Computed properties of YWP3 (Cmcm)

YWP3 was derived from YWN3 (P21/m) by replacing N by P.

Method
Structure relaxed by r2SCAN in the program VASP. Relaxed separately: PBEsol (VASP), the machine-learned potential SevenNet-l3i5 and SCAN+rVV10 (VASP).

Computing times, on virtual CPUs of a shared Intel Xeon server
Method | k-points | One run
r2SCAN (VASP) | 5×8×4 | not given
r2SCAN (GPAW) | 5×8×4 | 19 min on 8 CPUs
PBEsol (VASP) | 5×8×4 | not given
MS2 (VASP) | 5×8×4 | not given
SCAN+rVV10 (VASP) | 5×8×4 | not given
SevenNet-l3i5 | n/a | under 1 s on 1 CPU
One run is the wall time to compute the 10-atom cell from scratch, at fixed geometry with those k-points, plus any analysis of its bands, orbitals and charges, which differs between methods.

The formation energy's elemental references include orthorhombic P. SCAN+rVV10 is the meta-GGA SCAN with nonlocal correlation for dispersion forces. The density of states is a broadened average over interpolated bands, and can be 20% or more from the value at the Fermi level itself.

Structure
{"space_group": "Cmcm (No. 63)", "abc_angstrom": [7.098, 18.578, 4.244], "angles": [90, 90, 90], "sites": [["P", "8g", 0.2451, 0.1696, 0.25], ["P", "4c", 0, 0.4634, 0.25], ["Y", "4c", 0, 0.2136, 0.75], ["W", "4c", 0, 0.5955, 0.25]]}

Properties
Property | r2SCAN | PBEsol | SevenNet-l3i5 | SCAN+rVV10
Formation energy (eV/atom) | −0.438 | −0.293 | −0.455 | −0.352
Volume per atom (Å³) | 27.98 | 27.34 | 26.66 | 27.63
Bulk modulus (GPa) | n/a | n/a | 79 | n/a
Density of states at E_F (states/eV per atom) | 0.23 | 0.29 | n/a | 0.23

It has no band gap in r2SCAN, and the states at the Fermi level are mainly W d and P p.

Stability
At 0 K, SevenNet-l3i5 finds no imaginary vibration in a supercell of 80 atoms.